Relaxed structures: C28H14O6

Hydrostatic pressure was applied to C28H14O6. The atoms and the lattice relaxed at each pressure.

C28H14O6 (P21/c), relaxed in r2SCAN+D3(BJ):
{"group": "P2_1/c", "cell": {"a": 7.141, "b": 7.623, "c": 17.435, "beta": 101.52}, "sites": [["C", "4e", 0.0234, 0.6357, 0.4136], ["C", "4e", 0.0324, 0.5845, 0.492], ["C", "4e", 0.044, 0.0212, 0.1472], ["C", "4e", 0.0872, 0.6878, 0.8969], ["C", "4e", 0.105, 0.6969, 0.5552], ["C", "4e", 0.1081, 0.6457, 0.6315], ["C", "4e", 0.1798, 0.6311, 0.0389], ["C", "4e", 0.3465, 0.1507, 0.7952], ["C", "4e", 0.3633, 0.2177, 0.8689], ["C", "4e", 0.399, 0.5252, 0.2835], ["C", "4e", 0.4325, 0.1113, 0.9353], ["C", "4e", 0.4507, 0.1749, 0.0115], ["C", "4e", 0.4643, 0.632, 0.346], ["C", "4e", 0.483, 0.5684, 0.4237], ["H", "4e", 0.0453, 0.0603, 0.2069], ["H", "4e", 0.1601, 0.7351, 0.6792], ["H", "4e", 0.2909, 0.2314, 0.7448], ["H", "4e", 0.3223, 0.148, 0.3776], ["H", "4e", 0.3868, 0.5729, 0.2242], ["H", "4e", 0.4108, 0.1907, 0.5208], ["H", "4e", 0.4979, 0.2326, 0.6621], ["O", "4e", 0.0808, 0.6248, 0.8334], ["O", "4e", 0.1624, 0.5837, 0.9611], ["O", "4e", 0.2537, 0.5262, 0.0872]]}

C28H14O6 (P21/c), at 2 GPa, relaxed in r2SCAN+D3(BJ):
{"group": "P2_1/c", "cell": {"a": 6.739, "b": 7.453, "c": 17.097, "beta": 101.82}, "sites": [["C", "4e", 0.0225, 0.6404, 0.4122], ["C", "4e", 0.0326, 0.5869, 0.4921], ["C", "4e", 0.0459, 0.0231, 0.1502], ["C", "4e", 0.0887, 0.6793, 0.8957], ["C", "4e", 0.1072, 0.7019, 0.5568], ["C", "4e", 0.1099, 0.6489, 0.6346], ["C", "4e", 0.1864, 0.6232, 0.0407], ["C", "4e", 0.3426, 0.1498, 0.7906], ["C", "4e", 0.3595, 0.2205, 0.8653], ["C", "4e", 0.3985, 0.5299, 0.2797], ["C", "4e", 0.4309, 0.1128, 0.9335], ["C", "4e", 0.4495, 0.1794, 0.0108], ["C", "4e", 0.464, 0.6385, 0.344], ["C", "4e", 0.4826, 0.5715, 0.4226], ["H", "4e", 0.0465, 0.0632, 0.2109], ["H", "4e", 0.1615, 0.7407, 0.6835], ["H", "4e", 0.2845, 0.231, 0.7388], ["H", "4e", 0.3163, 0.142, 0.3733], ["H", "4e", 0.3889, 0.5786, 0.2196], ["H", "4e", 0.4089, 0.1829, 0.5196], ["H", "4e", 0.4979, 0.2224, 0.6632], ["O", "4e", 0.0824, 0.6142, 0.8311], ["O", "4e", 0.1682, 0.5734, 0.9616], ["O", "4e", 0.2653, 0.5165, 0.0902]]}

C28H14O6 (P21/c), at 4 GPa, relaxed in r2SCAN+D3(BJ):
{"group": "P2_1/c", "cell": {"a": 6.495, "b": 7.368, "c": 16.885, "beta": 101.49}, "sites": [["C", "4e", 0.0208, 0.6435, 0.4114], ["C", "4e", 0.0319, 0.5885, 0.4921], ["C", "4e", 0.0482, 0.0253, 0.1518], ["C", "4e", 0.0887, 0.6743, 0.8949], ["C", "4e", 0.1078, 0.7041, 0.5576], ["C", "4e", 0.1108, 0.6498, 0.6363], ["C", "4e", 0.19, 0.6197, 0.0414], ["C", "4e", 0.3409, 0.1467, 0.7881], ["C", "4e", 0.357, 0.2202, 0.8632], ["C", "4e", 0.3983, 0.5352, 0.2779], ["C", "4e", 0.4298, 0.1126, 0.9324], ["C", "4e", 0.449, 0.182, 0.01], ["C", "4e", 0.4637, 0.6441, 0.3433], ["C", "4e", 0.4823, 0.5741, 0.4223], ["H", "4e", 0.0489, 0.0666, 0.2131], ["H", "4e", 0.1615, 0.7425, 0.6858], ["H", "4e", 0.2813, 0.2273, 0.7354], ["H", "4e", 0.3126, 0.1405, 0.3706], ["H", "4e", 0.3906, 0.5851, 0.2174], ["H", "4e", 0.4084, 0.1783, 0.5184], ["H", "4e", 0.4988, 0.2147, 0.6632], ["O", "4e", 0.0825, 0.6074, 0.8297], ["O", "4e", 0.1711, 0.5681, 0.9616], ["O", "4e", 0.2731, 0.5126, 0.0915]]}

C28H14O6 (P21/c), at 8 GPa, relaxed in r2SCAN+D3(BJ):
{"group": "P2_1/c", "cell": {"a": 6.175, "b": 7.274, "c": 16.607, "beta": 101.14}, "sites": [["C", "4e", 0.0177, 0.6472, 0.4102], ["C", "4e", 0.0308, 0.5902, 0.492], ["C", "4e", 0.0522, 0.0279, 0.154], ["C", "4e", 0.0891, 0.669, 0.8938], ["C", "4e", 0.1083, 0.7067, 0.5586], ["C", "4e", 0.1121, 0.6509, 0.6385], ["C", "4e", 0.195, 0.6162, 0.0422], ["C", "4e", 0.3384, 0.1437, 0.785], ["C", "4e", 0.3535, 0.22, 0.8607], ["C", "4e", 0.3988, 0.54, 0.2755], ["C", "4e", 0.4281, 0.1124, 0.931], ["C", "4e", 0.4475, 0.1842, 0.0093], ["C", "4e", 0.4634, 0.6494, 0.3422], ["C", "4e", 0.4822, 0.5766, 0.4217], ["H", "4e", 0.053, 0.0706, 0.2161], ["H", "4e", 0.1612, 0.7447, 0.6888], ["H", "4e", 0.2765, 0.2235, 0.7313], ["H", "4e", 0.3068, 0.1389, 0.3673], ["H", "4e", 0.3942, 0.5908, 0.2145], ["H", "4e", 0.4064, 0.1743, 0.5171], ["H", "4e", 0.4996, 0.7071, 0.8364], ["O", "4e", 0.0842, 0.6006, 0.8276], ["O", "4e", 0.1759, 0.5624, 0.9614], ["O", "4e", 0.284, 0.509, 0.0933]]}
